Relaxed structures: Co2PtNiAl4

One point defect at a time was put into Co2PtNiAl4: Co vacancy; Co-on-Ni antisite; Al-on-Pt antisite. The perfect cell has 32 atoms. Its lattice was held, and the atoms relaxed.

Co2PtNiAl4 (R-3m), spin-polarized, relaxed in r2SCAN:
{"group": "R-3m", "cell": {"a": 4.124, "c": 20.247}, "sites": [["Al", "6c", 0, 0, 0.1212], ["Al", "6c", 0, 0, 0.3721], ["Co", "6c", 0, 0, 0.2508], ["Ni", "3a", 0, 0, 0], ["Pt", "3b", 0, 0, 0.5]]}

Co2PtNiAl4 (R-3m), spin-polarized, relaxed in PBEsol:
{"group": "R-3m", "cell": {"a": 4.099, "c": 20.121}, "sites": [["Al", "6c", 0, 0, 0.1204], ["Al", "6c", 0, 0, 0.3712], ["Co", "6c", 0, 0, 0.249], ["Ni", "3a", 0, 0, 0], ["Pt", "3b", 0, 0, 0.5]]}

A neutral Co vacancy in Co2PtNiAl4 (R-3m), 32-atom cell, spin-polarized, relaxed in r2SCAN (doubtful):
{"group": "R3m", "cell": {"a": 8.248, "c": 20.247}, "sites": [["Al", "3a", 0, 0, 0.1224], ["Al", "3a", 0, 0, 0.3696], ["Al", "3a", 0, 0, 0.6275], ["Al", "3a", 0, 0, 0.8792], ["Al", "9b", 0.0014, 0.5007, 0.1215], ["Al", "9b", 0.006, 0.503, 0.8794], ["Al", "9b", 0.1669, 0.3338, 0.7055], ["Al", "9b", 0.1679, 0.3358, 0.9608], ["Co", "3a", 0, 0, 0.7489], ["Co", "9b", 0.0002, 0.5001, 0.2509], ["Co", "9b", 0.1668, 0.3335, 0.0824], ["Ni", "3a", 0, 0, 0.0002], ["Ni", "9b", 0.1688, 0.3377, 0.3343], ["Pt", "3a", 0, 0, 0.5001], ["Pt", "9b", 0.0022, 0.5011, 0.4996]]}

A neutral Co vacancy in Co2PtNiAl4 (R-3m), 32-atom cell, spin-polarized, relaxed in PBEsol:
{"group": "R3m", "cell": {"a": 8.198, "c": 20.121}, "sites": [["Al", "3a", 0, 0, 0.1221], ["Al", "3a", 0, 0, 0.3693], ["Al", "3a", 0, 0, 0.6276], ["Al", "3a", 0, 0, 0.8798], ["Al", "9b", 0.0012, 0.5006, 0.1207], ["Al", "9b", 0.0071, 0.5035, 0.8801], ["Al", "9b", 0.1671, 0.3342, 0.7047], ["Al", "9b", 0.1672, 0.3344, 0.9617], ["Co", "3a", 0, 0, 0.7489], ["Co", "9b", 0.0002, 0.5001, 0.2491], ["Co", "9b", 0.1667, 0.3334, 0.0842], ["Ni", "3a", 0, 0, 0.0005], ["Ni", "9b", 0.169, 0.338, 0.3343], ["Pt", "3a", 0, 0, 0.5001], ["Pt", "9b", 0.003, 0.5015, 0.4994]]}

A neutral Co-on-Ni antisite in Co2PtNiAl4 (R-3m), 32-atom cell, spin-polarized, relaxed in r2SCAN:
{"group": "R-3m", "cell": {"a": 8.248, "c": 20.247}, "sites": [["Al", "6c", 0, 0, 0.1198], ["Al", "6c", 0, 0, 0.3719], ["Al", "18h", 0.0002, 0.5001, 0.8788], ["Al", "18h", 0.0036, 0.5018, 0.6284], ["Co", "3a", 0, 0, 0], ["Co", "6c", 0, 0, 0.2508], ["Co", "18h", 0.0014, 0.5007, 0.2503], ["Ni", "9e", 0, 0.5, 0], ["Pt", "3b", 0, 0, 0.5], ["Pt", "9d", 0, 0.5, 0.5]]}

A neutral Co-on-Ni antisite in Co2PtNiAl4 (R-3m), 32-atom cell, spin-polarized, relaxed in PBEsol:
{"group": "R-3m", "cell": {"a": 8.198, "c": 20.121}, "sites": [["Al", "6c", 0, 0, 0.1199], ["Al", "6c", 0, 0, 0.3712], ["Al", "18h", 0.0003, 0.5002, 0.8795], ["Al", "18h", 0.0019, 0.501, 0.6289], ["Co", "3a", 0, 0, 0], ["Co", "6c", 0, 0, 0.2493], ["Co", "18h", 0.0001, 0.5, 0.2492], ["Ni", "9e", 0, 0.5, 0], ["Pt", "3b", 0, 0, 0.5], ["Pt", "9d", 0, 0.5, 0.5]]}

A neutral Al-on-Pt antisite in Co2PtNiAl4 (R-3m), 32-atom cell, spin-polarized, relaxed in r2SCAN:
{"group": "R-3m", "cell": {"a": 8.248, "c": 20.247}, "sites": [["Al", "3a", 0, 0, 0], ["Al", "6c", 0, 0, 0.1291], ["Al", "6c", 0, 0, 0.3794], ["Al", "18h", 0.0021, 0.5011, 0.1282], ["Al", "18h", 0.0044, 0.5022, 0.3793], ["Co", "6c", 0, 0, 0.2489], ["Co", "18h", 0.0056, 0.5028, 0.7495], ["Ni", "3b", 0, 0, 0.5], ["Ni", "9d", 0, 0.5, 0.5], ["Pt", "9e", 0, 0.5, 0]]}

A neutral Al-on-Pt antisite in Co2PtNiAl4 (R-3m), 32-atom cell, spin-polarized, relaxed in PBEsol:
{"group": "R-3m", "cell": {"a": 8.198, "c": 20.121}, "sites": [["Al", "3a", 0, 0, 0], ["Al", "6c", 0, 0, 0.1299], ["Al", "6c", 0, 0, 0.3797], ["Al", "18h", 0.0002, 0.5001, 0.1292], ["Al", "18h", 0.0039, 0.5019, 0.3806], ["Co", "6c", 0, 0, 0.2511], ["Co", "18h", 0.0028, 0.5014, 0.7471], ["Ni", "3b", 0, 0, 0.5], ["Ni", "9d", 0, 0.5, 0.5], ["Pt", "9e", 0, 0.5, 0]]}
